Relaxed structures: CoNi3Si4

Biaxial strain was applied to CoNi3Si4 in the (11-20) plane. Positive strain is tensile. Indices refer to the conventional cell of the ordered crystal (R3). On the cubic axes of the simpler crystal in which Co and Ni aren't told apart, (11-20) is of the type {110}. The atoms and the rest of the lattice relaxed, so that the only stress is the imposed one.

CoNi3Si4 (R3), +1% biaxial strain in the (11-20) plane, relaxed in r2SCAN:
8
Lattice="0.023 -3.1588 -3.1149 0.0241 -3.1578 3.1139 -4.4788 0.0011 -0.0008" pbc="T T T"
Si -2.903 -3.15 -2.148
Ni -0.643 -3.8 -1.582
Ni -3.807 -1.576 -0.625
Co -2.878 -4.097 0.011
Si -1.548 -2.207 -0.011
Si -0.655 -4.725 0.592
Si -3.758 -2.542 1.563
Ni -1.535 -3.165 2.192

CoNi3Si4 (R3), +1% biaxial strain in the (11-20) plane, relaxed in PBEsol:
8
Lattice="0.0223 -3.1612 -3.1157 0.0236 -3.1604 3.1148 -4.4817 0.0001 -0.0009" pbc="T T T"
Si -2.908 -3.154 -2.147
Ni -0.645 -3.802 -1.584
Ni -3.809 -1.578 -0.624
Co -2.88 -4.101 0.012
Si -1.548 -2.207 -0.01
Si -0.657 -4.728 0.589
Si -3.759 -2.547 1.564
Ni -1.536 -3.169 2.192

CoNi3Si4 (R3), +2% biaxial strain in the (11-20) plane, relaxed in r2SCAN:
8
Lattice="0.0227 -3.1899 -3.0873 0.0249 -3.1892 3.0866 -4.5231 0.0011 -0.0016" pbc="T T T"
Si -2.935 -3.183 -2.128
Ni -0.649 -3.842 -1.578
Ni -3.842 -1.592 -0.622
Co -2.905 -4.133 0.021
Si -1.565 -2.229 -0.02
Si -0.665 -4.772 0.586
Si -3.795 -2.566 1.558
Ni -1.547 -3.195 2.174

CoNi3Si4 (R3), +2% biaxial strain in the (11-20) plane, relaxed in PBEsol:
8
Lattice="0.0218 -3.1921 -3.0872 0.0245 -3.1921 3.0872 -4.5261 0.0001 -0.0019" pbc="T T T"
Si -2.942 -3.188 -2.126
Ni -0.651 -3.842 -1.58
Ni -3.845 -1.595 -0.622
Co -2.907 -4.137 0.023
Si -1.564 -2.229 -0.018
Si -0.667 -4.775 0.583
Si -3.796 -2.571 1.558
Ni -1.548 -3.198 2.175

CoNi3Si4 (R3), +3% biaxial strain in the (11-20) plane, relaxed in r2SCAN:
8
Lattice="0.0229 -3.2207 -3.0615 0.0252 -3.2209 3.0618 -4.5675 0.0012 -0.0017" pbc="T T T"
Si -2.968 -3.214 -2.109
Ni -0.654 -3.883 -1.573
Ni -3.878 -1.609 -0.618
Co -2.931 -4.167 0.03
Si -1.581 -2.251 -0.026
Si -0.675 -4.821 0.58
Si -3.832 -2.591 1.553
Ni -1.559 -3.226 2.158

CoNi3Si4 (R3), +3% biaxial strain in the (11-20) plane, relaxed in PBEsol:
8
Lattice="0.022 -3.2226 -3.0604 0.0247 -3.2242 3.0621 -4.5704 0.0001 -0.002" pbc="T T T"
Si -2.974 -3.22 -2.107
Ni -0.656 -3.883 -1.575
Ni -3.881 -1.612 -0.619
Co -2.934 -4.173 0.033
Si -1.579 -2.251 -0.024
Si -0.677 -4.822 0.578
Si -3.833 -2.597 1.553
Ni -1.56 -3.229 2.159

CoNi3Si4 (R3), +3% biaxial strain in the (11-20) plane, other dimensions held, relaxed in r2SCAN:
8
Lattice="0.0241 -3.2208 -3.1442 0.0241 -3.2208 3.1442 -4.5675 0.0012 0" pbc="T T T"
Si -2.965 -3.212 -2.164
Ni -0.65 -3.887 -1.602
Ni -3.887 -1.606 -0.639
Co -2.929 -4.165 0.018
Si -1.577 -2.251 -0.014
Si -0.673 -4.819 0.595
Si -3.829 -2.593 1.584
Ni -1.569 -3.229 2.224

CoNi3Si4 (R3), +3% biaxial strain in the (11-20) plane, other dimensions held, relaxed in PBEsol:
8
Lattice="0.0234 -3.2234 -3.1457 0.0234 -3.2234 3.1457 -4.5704 0.0001 0" pbc="T T T"
Si -2.971 -3.217 -2.164
Ni -0.653 -3.888 -1.605
Ni -3.889 -1.608 -0.639
Co -2.931 -4.169 0.019
Si -1.575 -2.25 -0.013
Si -0.676 -4.822 0.592
Si -3.83 -2.599 1.585
Ni -1.569 -3.233 2.225
